Relaxed structures: Cs2PtI6

In Cs2PtI6, a fraction x of the Cs atoms was replaced by Rb. Every composition used one cell of 9 atoms with 2 of these sites, and the atoms and the lattice relaxed.

Rb2PtI6 (Fm-3m), relaxed in PBEsol (GPAW):
{"group": "Fm-3m", "cell": {"a": 11.153}, "sites": [["I", "24e", 0, 0, 0.2402], ["Pt", "4a", 0, 0, 0], ["Rb", "8c", 0.25, 0.25, 0.25]]}
